Mn4Sn2O9F2 (C2/m)

The starting structure is that of Pb2Ti4O9F2 (C2/m), with Ti replaced by Mn, and Pb replaced by Sn.

VASP relaxed the atoms and the lattice in PBE+U, with PBE PAW potentials (O, F, Mn_pv, Sn_d), a 520 eV cutoff, Gaussian smearing of 0.05 eV, U = 3.9 eV on Mn d and 6×6×6 k-points along the computed cell's own vectors. r2SCAN was run once at that geometry, with no U, from the same starting spins. The spins are collinear and spin–orbit coupling is left out, so no moment has an orbital part. An atom's moment is the part within a sphere round it, so the atoms' moments needn't add up to the cell's. In a test, such moments on V to Ni lay typically 0.2 to 0.4 μB from measured ordered moments. In a test, a search of spin orders like the one below ended with antiparallel spins for three in four known antiferromagnets, and with parallel ones for seven in eight ferromagnets.

Computing times, on virtual CPUs of a shared Intel Xeon server
Method | k-points | Work | Runs | Total CPU time
PBE+U (VASP) | 6×6×6 | 1 cell of 17 atoms, relaxed | 6 | 7.3 h
r2SCAN (VASP) | 6×6×6 | 1 cell of 17 atoms, fixed geometry | 1 | 3.1 h
A total includes any relaxation, mostly from another method's geometry, and further runs for band edges, spin states, other properties or references, whose cells and meshes can differ.

A machine-learned potential finds that the relaxed structure, once disturbed, distorts and gains about 99 meV per atom or more. In a metal, r2SCAN tends to overstate moments. The PBE+U formation energy is against the pure elements, each relaxed by the same method but with no U on Mn. It includes the fitted corrections of Wang et al. (2021) that the Materials Project uses: −0.687 eV for each O, −0.462 eV for each F and −1.668 eV for each Mn. In a test on known compounds, such values lay typically 0.05 eV per atom from measured enthalpies, and over 0.18 in one case of ten. It doesn't show whether the crystal is stable against other compounds.

Net spin moment of the 17-atom cell: PBE+U gives 12.00 μB, r2SCAN gives 12.00 μB
Formation energy: PBE+U gives −1.813 eV/atom
Volume: PBE+U gives 11.88 Å³ per atom

In PBE+U the state given has parallel spins, and no gap or one of under 0.1 eV. Its spins started with sizes of 5 μB on Mn. The crystal was first relaxed from a start with parallel spins, and two other patterns of signs were then tried at that geometry. The first state is the one given. The nearest other had antiparallel spins that cancel, and lay 24 meV per atom of Mn above it. An order that wasn't tried may lie lower. The relaxation kept the symmetry of the atoms and their starting spins. Any distortions of under 0.02 Å were then averaged out.

The crystal is monoclinic (C2/m). Its 17-atom cell in extended XYZ format, in Å:
17
Lattice="0 -3.8212 0 -7.1128 1.9106 0.0557 -0.2102 1.9106 -7.4281" pbc="T T T"
O -1.104 0 -1.858
O -6.219 0 -5.515
O -1.983 -1.911 -3.254
O -5.341 1.911 -4.118
O 0 -1.911 0
O -3.866 0 -2.446
O -3.457 0 -4.926
O -6.283 0 -2.388
O -1.04 0 -4.984
F -2.623 -1.911 -0.525
F -4.7 1.911 -6.847
Mn -0.851 -1.911 -1.641
Mn -6.472 1.911 -5.731
Mn -5.124 0 -3.942
Mn -2.199 0 -3.43
Sn -2.447 1.911 -6.062
Sn -4.876 -1.911 -1.31

Spin moments in μB, in the same order of atoms:
PBE+U: −0.11 −0.11 −0.10 −0.10 −0.06 −0.16 −0.16 −0.22 −0.22 −0.03 −0.03 3.34 3.34 3.32 3.32 −0.08 −0.08
r2SCAN: 0.00 0.00 −0.01 −0.01 0.12 −0.07 −0.07 −0.10 −0.10 −0.01 −0.01 3.01 3.01 3.02 3.02 −0.04 −0.04